SnSi5N8 (I-4)

This crystal was derived from GeSi5N8 (I-4; itself made from Si3N4 by substitution) by replacing Ge by Sn.

We optimised the atoms and lattice with plane-wave PBEsol in VASP, keeping the symmetry. We then ran G0W0@r2SCAN (VASP) on the result. For comparison we relaxed it with the machine-learned potential PET-OMAD-S.

Computing times, on virtual CPUs of a shared AMD EPYC server
Method | k-points | One run
PBEsol (VASP) | 5×5×5 | not given
TASK (GPAW) | 5×5×5 | 5 min on 2 CPUs
HSE06 (VASP) | 3×3×3 | not given
DD-RSH-CAM (VASP) | 3×3×3 | not given
G0W0@r2SCAN (VASP) | 4×4×4 | not given
evGW0@r2SCAN (VASP) | 2×2×2 | not given
G0W0+BSE (VASP) | 5×5×5 | not given
PET-OMAD-S | n/a | under 1 s on 1 CPU
One run is the wall time to compute the 14-atom cell from scratch, at fixed geometry with those k-points, plus any analysis of its bands, orbitals and charges, which differs between methods. One run of DD-RSH-CAM (VASP) leaves out the run for its permittivity. The time of a method with +BSE in its name includes its semilocal bands and screening, but not the run whose gap it borrows.

The G0W0@r2SCAN gap is rough, as its basis and k-mesh aren't fully converged. The hardness isn't simulated, but is estimated as 0.151 times the shear modulus, by Teter's empirical rule. In tests on known covalent crystals, that was typically within 20% of the measured hardness, and at times 50% off. It leaves out the hardening of real samples by alloying, dopants and other defects.

The crystal is tetragonal, I-4 (No. 82), with a = 6.608 Å, c = 6.693 Å. Its sites are N 8g (0.221, 0.463, 0.099), 8g (0.241, 0.041, 0.172); Si 8g (0.386, 0.248, 0.121), 2c (0, 1/2, 1/4); Sn 2a (0, 0, 0).

At 0 K, PBEsol finds no imaginary vibration at the zone centre.

Band gap (eV): PBEsol gives 3.19, G0W0@r2SCAN gives 5.02
Formation energy (eV/atom): PBEsol gives −0.889, PET-OMAD-S gives −0.883
Volume per atom (Å³): PBEsol gives 10.44, PET-OMAD-S gives 10.47
Mean static permittivity: PBEsol gives 10.8
Bulk modulus (GPa): PBEsol gives 235, PET-OMAD-S gives 231
Vickers hardness estimate (GPa): PBEsol gives 17.4, PET-OMAD-S gives 16.4

In PBEsol the gap is indirect; the valence edge is mainly N p; the conduction edge is mainly N s and Sn s. The self-consistent evGW0@r2SCAN in the program VASP gives a band gap of 5.21 eV. The tight-binding model GFN1-xTB disagrees on the Vickers hardness estimate, giving 11.0 GPa. Excitons were added by the Bethe-Salpeter equation (G0W0+BSE, in VASP), on PBEsol bands moved rigidly to the gap of G0W0@r2SCAN. The equation's k-mesh and limited bands can put its refractive index 5% off, or 10% near the absorption edge. Too narrow a borrowed gap puts the excitons too low by as much, and an index too high. In G0W0+BSE, the mean refractive index at 589 nm is 2.24.